Relaxed structures: FePt3Ni4

Films of FePt3Ni4 with (010) faces were cut to different thicknesses. Each has the bulk's composition, and bare surfaces. Indices refer to the conventional cell of the ordered crystal (Immm). On the tetragonal axes of the simpler crystal in which Fe and Pt aren't told apart, (010) is of the type {100}. The in-plane lattice was held at the bulk's, and all atoms relaxed.

The (010) surface of FePt3Ni4 (Immm), 3.7 Å film, spin-polarized, relaxed in r2SCAN:
16
Lattice="14.8443 0 0 0 3.6273 0 0 0 14.8705" pbc="T T F"
Pt 5.43 0 6.365
Pt 9.415 0 6.365
Fe 7.422 1.814 6.412
Ni 3.637 1.814 6.593
Ni 11.207 1.814 6.593
Pt 0 1.814 6.675
Ni 1.872 0 6.788
Ni 12.972 0 6.788
Ni 5.55 1.814 8.082
Ni 9.294 1.814 8.082
Pt 7.422 0 8.196
Ni 3.785 0 8.277
Ni 11.059 0 8.277
Fe 0 0 8.458
Pt 1.993 1.814 8.506
Pt 12.852 1.814 8.506

The (010) surface of FePt3Ni4 (Immm), 3.7 Å film, spin-polarized, relaxed in PBEsol:
16
Lattice="14.7158 0 0 0 3.6128 0 0 0 14.8705" pbc="T T F"
Pt 5.433 0 6.451
Pt 9.283 0 6.451
Pt 0 1.806 6.554
Ni 3.653 1.806 6.626
Fe 7.358 1.806 6.551
Ni 11.063 1.806 6.626
Ni 1.851 0 6.688
Ni 12.864 0 6.688
Ni 3.705 0 8.244
Ni 11.011 0 8.244
Ni 5.507 1.806 8.182
Ni 9.209 1.806 8.182
Fe 0 0 8.32
Pt 7.358 0 8.317
Pt 1.925 1.806 8.42
Pt 12.791 1.806 8.42

The (010) surface of FePt3Ni4 (Immm), 5.6 Å film, spin-polarized, relaxed in r2SCAN:
24
Lattice="14.8443 0 0 0 3.6273 0 0 0 16.7409" pbc="T T F"
Fe 7.422 1.814 6.425
Pt 5.521 0 6.505
Pt 9.323 0 6.505
Pt 0 1.814 6.487
Ni 1.924 0 6.597
Ni 12.92 0 6.597
Ni 3.727 1.814 6.638
Ni 11.117 1.814 6.638
Fe 0 0 8.37
Ni 3.759 0 8.37
Pt 7.422 0 8.37
Ni 11.085 0 8.37
Pt 1.954 1.814 8.37
Ni 5.521 1.814 8.37
Ni 9.323 1.814 8.37
Pt 12.89 1.814 8.37
Ni 1.924 0 10.144
Ni 12.92 0 10.144
Ni 3.727 1.814 10.103
Ni 11.117 1.814 10.103
Pt 5.521 0 10.236
Pt 9.323 0 10.236
Pt 0 1.814 10.254
Fe 7.422 1.814 10.316

The (010) surface of FePt3Ni4 (Immm), 5.6 Å film, spin-polarized, relaxed in PBEsol:
24
Lattice="14.7158 0 0 0 3.6128 0 0 0 16.7409" pbc="T T F"
Pt 5.464 0 6.518
Pt 9.251 0 6.518
Pt 0 1.806 6.491
Fe 7.358 1.806 6.477
Ni 1.89 0 6.625
Ni 12.826 0 6.625
Ni 3.69 1.806 6.661
Ni 11.026 1.806 6.661
Fe 0 0 8.37
Ni 3.717 0 8.37
Pt 7.358 0 8.37
Ni 10.999 0 8.37
Pt 1.907 1.806 8.37
Ni 5.504 1.806 8.37
Ni 9.212 1.806 8.37
Pt 12.809 1.806 8.37
Ni 1.89 0 10.116
Ni 12.826 0 10.116
Ni 3.69 1.806 10.08
Ni 11.026 1.806 10.08
Pt 5.464 0 10.223
Pt 9.251 0 10.223
Pt 0 1.806 10.25
Fe 7.358 1.806 10.264

The (010) surface of FePt3Ni4 (Immm), 7.5 Å film, spin-polarized, relaxed in r2SCAN:
32
Lattice="14.8443 0 0 0 3.6273 0 0 0 18.6114" pbc="T T F"
Pt 0 1.814 6.437
Fe 7.422 1.814 6.434
Pt 5.494 0 6.507
Pt 9.35 0 6.507
Ni 1.956 0 6.596
Ni 12.889 0 6.596
Ni 3.719 1.814 6.645
Ni 11.125 1.814 6.645
Fe 0 0 8.241
Pt 7.422 0 8.344
Ni 5.517 1.814 8.341
Ni 9.327 1.814 8.341
Ni 3.758 0 8.393
Ni 11.087 0 8.393
Pt 1.924 1.814 8.363
Pt 12.921 1.814 8.363
Pt 5.498 0 10.248
Pt 9.346 0 10.248
Ni 3.665 1.814 10.218
Ni 11.18 1.814 10.218
Ni 1.905 0 10.27
Ni 12.94 0 10.27
Pt 0 1.814 10.267
Fe 7.422 1.814 10.37
Ni 3.703 0 11.966
Ni 11.141 0 11.966
Ni 5.466 1.814 12.015
Ni 9.378 1.814 12.015
Pt 1.928 1.814 12.105
Pt 12.916 1.814 12.105
Fe 0 0 12.177
Pt 7.422 0 12.174

The (010) surface of FePt3Ni4 (Immm), 7.5 Å film, spin-polarized, relaxed in PBEsol:
32
Lattice="14.7158 0 0 0 3.6128 0 0 0 18.6114" pbc="T T F"
Pt 5.442 0 6.526
Pt 9.274 0 6.526
Pt 0 1.806 6.469
Fe 7.358 1.806 6.492
Ni 1.921 0 6.626
Ni 12.795 0 6.626
Ni 3.685 1.806 6.671
Ni 11.03 1.806 6.671
Fe 0 0 8.26
Pt 7.358 0 8.349
Ni 3.712 0 8.398
Ni 11.004 0 8.398
Pt 1.9 1.806 8.377
Ni 5.492 1.806 8.362
Ni 9.223 1.806 8.362
Pt 12.816 1.806 8.377
Ni 1.866 0 10.25
Pt 5.458 0 10.234
Pt 9.258 0 10.234
Ni 12.85 0 10.25
Ni 3.646 1.806 10.213
Ni 11.07 1.806 10.213
Pt 0 1.806 10.263
Fe 7.358 1.806 10.351
Ni 3.673 0 11.94
Ni 11.043 0 11.94
Ni 5.437 1.806 11.986
Ni 9.279 1.806 11.986
Fe 0 0 12.119
Pt 7.358 0 12.142
Pt 1.916 1.806 12.086
Pt 12.8 1.806 12.086

The (010) surface of FePt3Ni4 (Immm), 9.4 Å film, spin-polarized, relaxed in r2SCAN:
40
Lattice="14.8443 0 0 0 3.6273 0 0 0 20.4819" pbc="T T F"
Fe 7.422 1.814 6.394
Pt 5.49 0 6.495
Pt 9.354 0 6.495
Pt 0 1.814 6.458
Ni 1.945 0 6.584
Ni 12.9 0 6.584
Ni 3.719 1.814 6.624
Ni 11.125 1.814 6.624
Fe 0 0 8.271
Pt 7.422 0 8.317
Ni 5.506 1.814 8.34
Ni 9.338 1.814 8.34
Ni 3.752 0 8.388
Ni 11.093 0 8.388
Pt 1.944 1.814 8.358
Pt 12.9 1.814 8.358
Ni 1.913 0 10.241
Pt 5.51 0 10.241
Pt 9.335 0 10.241
Ni 12.931 0 10.241
Pt 0 1.814 10.241
Ni 3.669 1.814 10.241
Fe 7.422 1.814 10.241
Ni 11.175 1.814 10.241
Ni 3.752 0 12.094
Ni 11.093 0 12.094
Pt 1.944 1.814 12.124
Ni 5.506 1.814 12.142
Ni 9.338 1.814 12.142
Pt 12.9 1.814 12.124
Fe 0 0 12.21
Pt 7.422 0 12.165
Ni 1.945 0 13.898
Ni 12.9 0 13.898
Ni 3.719 1.814 13.858
Ni 11.125 1.814 13.858
Pt 5.49 0 13.987
Pt 9.354 0 13.987
Pt 0 1.814 14.024
Fe 7.422 1.814 14.088

The (010) surface of FePt3Ni4 (Immm), 9.4 Å film, spin-polarized, relaxed in PBEsol:
40
Lattice="14.7158 0 0 0 3.6128 0 0 0 20.4819" pbc="T T F"
Pt 5.441 0 6.523
Pt 9.275 0 6.523
Pt 0 1.806 6.492
Fe 7.358 1.806 6.467
Ni 1.916 0 6.628
Ni 12.799 0 6.628
Ni 3.688 1.806 6.664
Ni 11.028 1.806 6.664
Fe 0 0 8.29
Pt 7.358 0 8.338
Ni 3.711 0 8.403
Ni 11.005 0 8.403
Pt 1.915 1.806 8.378
Ni 5.489 1.806 8.366
Ni 9.226 1.806 8.366
Pt 12.801 1.806 8.378
Ni 1.884 0 10.241
Pt 5.459 0 10.241
Pt 9.257 0 10.241
Ni 12.832 0 10.241
Pt 0 1.806 10.241
Ni 3.639 1.806 10.241
Fe 7.358 1.806 10.241
Ni 11.077 1.806 10.241
Ni 3.711 0 12.079
Pt 7.358 0 12.144
Ni 11.005 0 12.079
Pt 1.915 1.806 12.104
Ni 5.489 1.806 12.115
Ni 9.226 1.806 12.115
Pt 12.801 1.806 12.104
Fe 0 0 12.192
Ni 3.688 1.806 13.818
Ni 11.028 1.806 13.818
Ni 1.916 0 13.854
Ni 12.799 0 13.854
Pt 5.441 0 13.959
Pt 9.275 0 13.959
Pt 0 1.806 13.99
Fe 7.358 1.806 14.015
